Crystal record: FeCo4Si (C2/m)

FeCo4Si was built from FeCo4Ga (C2/m) by replacing Ga by Si.

Structure relaxed by PBEsol in the program VASP. Also run on that structure: r2SCAN (VASP). Relaxed separately: the machine-learned potential MACE-MPA-0.

Computing times, on virtual CPUs of a shared AMD EPYC server
Method | k-points | One run
PBEsol (VASP) | 14×14×7 | not given
r2SCAN (VASP) | 14×14×7 | not given
MACE-MPA-0 | n/a | under 1 s on 1 CPU
PBEsol+DMFT (w2dynamics) | 12×12×6 | 18 min on 8 CPUs
One run is the wall time to compute the 6-atom cell from scratch, at fixed geometry with those k-points, plus any analysis of its bands, orbitals and charges, which differs between methods. DMFT's k-points and times are for primitive cells, which can have fewer atoms, and one run covers its bands and all the iterations of its loop.

The density of states is a broadened average over interpolated bands, and can be 20% or more from the value at the Fermi level itself. Bulk FeCo4Si was computed with parallel spins. At its relaxed geometry under PBEsol, one antiparallel start ends about 90 meV per magnetic atom higher, and no other order was tried.

Monoclinic, C2/m (No. 12), with a = 8.776 Å, b = 2.784 Å, c = 5.455 Å, β = 108.1°
Fe 2a (0, 0, 0)
Co 4i (0.336, 0, 0.176), 4i (0.657, 0, 0.338)
Si 2c (0, 0, 1/2)

Property | PBEsol | MACE-MPA-0 | r2SCAN
Formation energy (eV/atom) | −0.201 | −0.154 | n/a
Spin moment per atom (μB) | 1.27 | n/a | 1.44
Volume per atom (Å³) | 10.56 | 10.99 | n/a
Bulk modulus (GPa) | n/a | 205 | n/a
Density of states at E_F (states/eV per atom) | 0.88 | n/a | 0.69

It has no band gap in PBEsol, and the states at the Fermi level are mainly Co d. Dynamical mean-field theory (PBEsol+DMFT in w2dynamics; U = 7.3 eV and J = 0.88 eV on Co d; U = 6.6 eV and J = 0.82 eV on Fe d) describes the paramagnet at 600 K. Such results depend on U and J. The paramagnet is a metal whose carriers scatter off the localised d electrons of Fe, so no mass enhancement is given. It has unscreened d moments of up to 2.3 μB.

At 0 K, MACE-MPA-0 finds no imaginary vibration in a supercell of 48 atoms.